Relaxed structures: MgCuSn

In MgCuSn, one Mg atom in 8 was replaced by Li, Al or Cd. All runs used one cell of 24 atoms, in which the atoms and the lattice relaxed.

Li substituting for Mg in MgCuSn (F-43m), 1 in 8, relaxed in r2SCAN (VASP):
{"group": "F-43m", "cell": {"a": 12.325}, "sites": [["Cu", "16e", 0.1247, 0.1247, 0.6248], ["Cu", "16e", 0.1251, 0.1251, 0.1251], ["Li", "4a", 0, 0, 0], ["Mg", "4b", 0, 0, 0.5], ["Mg", "24g", 0.0001, 0.25, 0.75], ["Sn", "4c", 0.25, 0.25, 0.25], ["Sn", "4d", 0.25, 0.25, 0.75], ["Sn", "24f", 0, 0, 0.2476]]}

Li substituting for Mg in MgCuSn (F-43m), 1 in 8, relaxed in PBEsol (Quantum ESPRESSO):
{"group": "F-43m", "cell": {"a": 12.269}, "sites": [["Cu", "16e", 0.1247, 0.1247, 0.6247], ["Cu", "16e", 0.1249, 0.1249, 0.1249], ["Li", "4a", 0, 0, 0], ["Mg", "4b", 0, 0, 0.5], ["Mg", "24g", 0, 0.25, 0.25], ["Sn", "4c", 0.25, 0.25, 0.25], ["Sn", "4d", 0.25, 0.25, 0.75], ["Sn", "24f", 0, 0, 0.2472]]}

Al substituting for Mg in MgCuSn (F-43m), 1 in 8, relaxed in r2SCAN (VASP):
{"group": "F-43m", "cell": {"a": 12.314}, "sites": [["Al", "4a", 0, 0, 0], ["Cu", "16e", 0.1213, 0.1213, 0.1213], ["Cu", "16e", 0.1256, 0.1256, 0.6256], ["Mg", "4b", 0, 0, 0.5], ["Mg", "24g", 0.0005, 0.25, 0.25], ["Sn", "4c", 0.25, 0.25, 0.25], ["Sn", "4d", 0.25, 0.25, 0.75], ["Sn", "24f", 0, 0, 0.2503]]}

Al substituting for Mg in MgCuSn (F-43m), 1 in 8, relaxed in PBEsol (Quantum ESPRESSO):
{"group": "F-43m", "cell": {"a": 12.262}, "sites": [["Al", "4a", 0, 0, 0], ["Cu", "16e", 0.1213, 0.1213, 0.1213], ["Cu", "16e", 0.1256, 0.1256, 0.6256], ["Mg", "4b", 0, 0, 0.5], ["Mg", "24g", 0.0006, 0.25, 0.25], ["Sn", "4c", 0.25, 0.25, 0.25], ["Sn", "4d", 0.25, 0.25, 0.75], ["Sn", "24f", 0, 0, 0.2505]]}

Cd substituting for Mg in MgCuSn (F-43m), 1 in 8, relaxed in r2SCAN (VASP):
{"group": "F-43m", "cell": {"a": 12.376}, "sites": [["Cd", "4a", 0, 0, 0], ["Cu", "16e", 0.1254, 0.1254, 0.6254], ["Cu", "16e", 0.1257, 0.1257, 0.1257], ["Mg", "4b", 0, 0, 0.5], ["Mg", "24g", 0.0004, 0.25, 0.75], ["Sn", "4c", 0.25, 0.25, 0.25], ["Sn", "4d", 0.25, 0.25, 0.75], ["Sn", "24f", 0, 0, 0.2515]]}

Cd substituting for Mg in MgCuSn (F-43m), 1 in 8, relaxed in PBEsol (Quantum ESPRESSO):
{"group": "F-43m", "cell": {"a": 12.315}, "sites": [["Cd", "4a", 0, 0, 0], ["Cu", "16e", 0.1254, 0.1254, 0.6254], ["Cu", "16e", 0.1255, 0.1255, 0.1255], ["Mg", "4b", 0, 0, 0.5], ["Mg", "24g", 0.0003, 0.25, 0.75], ["Sn", "4c", 0.25, 0.25, 0.25], ["Sn", "4d", 0.25, 0.25, 0.75], ["Sn", "24f", 0, 0, 0.2513]]}
